Relaxed structures: Al2PAs

Biaxial strain was applied to Al2PAs in the (001) plane. Positive strain is tensile. The atoms and the rest of the lattice relaxed, so that the only stress is the imposed one.

Al2PAs (P-4m2), -2.4% biaxial strain in the (001) plane, relaxed in PBE (Quantum ESPRESSO):
{"group": "P-4m2", "cell": {"a": 3.877, "c": 5.742}, "sites": [["Al", "2g", 0, 0.5, 0.7411], ["As", "1a", 0, 0, 0], ["P", "1c", 0.5, 0.5, 0.5]]}

Al2PAs (P-4m2), -1.2% biaxial strain in the (001) plane, relaxed in PBE (Quantum ESPRESSO):
{"group": "P-4m2", "cell": {"a": 3.925, "c": 5.68}, "sites": [["Al", "2g", 0, 0.5, 0.741], ["As", "1a", 0, 0, 0], ["P", "1c", 0.5, 0.5, 0.5]]}

Al2PAs (P-4m2), +1.2% biaxial strain in the (001) plane, relaxed in PBE (Quantum ESPRESSO):
{"group": "P-4m2", "cell": {"a": 4.02, "c": 5.551}, "sites": [["Al", "2g", 0, 0.5, 0.7407], ["As", "1a", 0, 0, 0], ["P", "1c", 0.5, 0.5, 0.5]]}

Al2PAs (P-4m2), +2.4% biaxial strain in the (001) plane, relaxed in PBE (Quantum ESPRESSO):
{"group": "P-4m2", "cell": {"a": 4.068, "c": 5.485}, "sites": [["Al", "2g", 0, 0.5, 0.7406], ["As", "1a", 0, 0, 0], ["P", "1c", 0.5, 0.5, 0.5]]}

Al2PAs (P-4m2), +2.4% biaxial strain in the (001) plane, other dimensions held, relaxed in PBE (Quantum ESPRESSO):
{"group": "P-4m2", "cell": {"a": 4.068, "c": 5.617}, "sites": [["Al", "2g", 0, 0.5, 0.7409], ["As", "1a", 0, 0, 0], ["P", "1c", 0.5, 0.5, 0.5]]}
